Relaxed structures: DySI

Sheets with different numbers of (001) layers were taken from layered DySI, stacked as in the bulk. Each sheet stands free in vacuum, and its atoms and in-plane lattice relaxed.

DySI (Pmmn), spin-polarized, not the ground state, relaxed in rVV10 (our DFT code):
{"group": "Pmmn", "origin": 2, "cell": {"a": 4.198, "b": 5.413, "c": 8.97}, "sites": [["Dy", "2a", 0.25, 0.25, 0.8757], ["I", "2b", 0.25, 0.75, 0.373], ["S", "2b", 0.25, 0.75, 0.9255]]}

DySI (Pmmn), spin-polarized, not the ground state, relaxed in r2SCAN+D3(BJ) (VASP):
{"group": "Pmmn", "origin": 2, "cell": {"a": 4.156, "b": 5.357, "c": 9.152}, "sites": [["Dy", "2a", 0.25, 0.25, 0.8782], ["I", "2b", 0.25, 0.75, 0.3626], ["S", "2b", 0.25, 0.75, 0.9293]]}

A sheet of DySI (Pmmn), 1 layer, spin-polarized, not the ground state, relaxed in rVV10 (our DFT code) (doubtful: the cells may be in different spin or electronic states, so their differences needn't come from the stated change):
6
Lattice="5.3578 0 0 0 4.2301 0 0 0 19.6816" pbc="T T F"
I 0 2.115 6.476
Dy 0 0 8.698
S 2.679 0 9.204
S 0 2.115 10.478
Dy 2.679 2.115 10.983
I 2.679 0 13.205

A sheet of DySI (Pmmn), 1 layer, spin-polarized, not the ground state, relaxed in r2SCAN+D3(BJ) (VASP):
6
Lattice="5.3382 0 0 0 4.1505 0 0 0 19.6816" pbc="T T F"
I 0 2.075 6.489
Dy 0 0 8.705
S 2.669 0 9.211
S 0 2.075 10.471
Dy 2.669 2.075 10.976
I 2.669 0 13.193

A sheet of DySI (Pmmn), 2 layers, spin-polarized, not the ground state, relaxed in rVV10 (our DFT code) (doubtful: the cells may be in different spin or electronic states, so their differences needn't come from the stated change):
12
Lattice="5.3746 0 0 0 4.2232 0 0 0 28.6439" pbc="T T F"
I 0 2.112 6.457
Dy 0 0 8.678
S 2.687 0 9.161
S 0 2.112 10.464
Dy 2.687 2.112 10.941
I 2.687 0 13.167
I 0 2.112 15.477
Dy 0 0 17.703
S 2.687 0 18.18
S 0 2.112 19.483
Dy 2.687 2.112 19.966
I 2.687 0 22.187
